Computed properties of Ir5LiAl4 (P4/mmm)

This crystal was built from Ir5ZnAl4 (P4/mmm) by replacing Zn by Li.

How was it computed?
r2SCAN: meta-GGA DFT (our DFT code), gave the structure
PBEsol: plane-wave DFT (our DFT code), relaxed for itself

Computing times, on virtual CPUs of a shared AMD EPYC server
Method | k-points | One run
r2SCAN (our DFT code) | 11×11×2 | 46 s on 1 CPU
PBEsol (our DFT code) | 11×11×2 | 16 s on 1 CPU
LAK (VASP) | 11×11×2 | not given
HSE06 (our DFT code) | 10×10×2 | 39 s on 4 CPUs
One run is the wall time to compute the 10-atom cell from scratch, at fixed geometry with those k-points, plus any analysis of its bands, orbitals and charges, which differs between methods.

The resistivity is only the part that phonons cause in a perfect, ordered crystal, by the Boltzmann equation with harmonic phonons and no thermal expansion. In tests, half of 74 compounds measured 1.1 to 2 times r2SCAN's value, or 1.2 to 2.1 times PBEsol's, in part from their defects. A quarter measured more, carbides often several times as much, and a few about a third less than was computed. Spin-orbit coupling is left out, and can matter with Ir: in tests with Ta, W, Re, Ir and Pt, leaving it out put the resistivity 4 to 36% low. The mean over directions is the inverse of the mean conductivity, and is near a polycrystal's value.

Where are the atoms?
The crystal is tetragonal (P4/mmm). Its primitive cell in POSCAR format:
Ir5LiAl4
1.0
2.9734 0 0
0 2.9734 0
0 0 14.8258
Al Li Ir
4 1 5
Direct
0.5 0.5 0.1033
0.5 0.5 0.8967
0.5 0.5 0.311
0.5 0.5 0.689
0.5 0.5 0.5
0 0 0
0 0 0.2023
0 0 0.7977
0 0 0.4046
0 0 0.5954

What does the calculation predict?
Property | r2SCAN | PBEsol
Formation energy (eV/atom) | −0.878 | −0.771
Volume per atom (Å³) | 13.11 | 13.03
Resistivity from phonons at 300 K (mean over directions), in μΩ cm | 2.99 | 3.52
Bulk modulus (GPa) | n/a | 226

It has no band gap in r2SCAN, and the states at the Fermi level are mainly Ir d. It has none in HSE06 either.

What is known of its stability?
At 0 K, r2SCAN finds no imaginary vibration in a supercell of 320 atoms.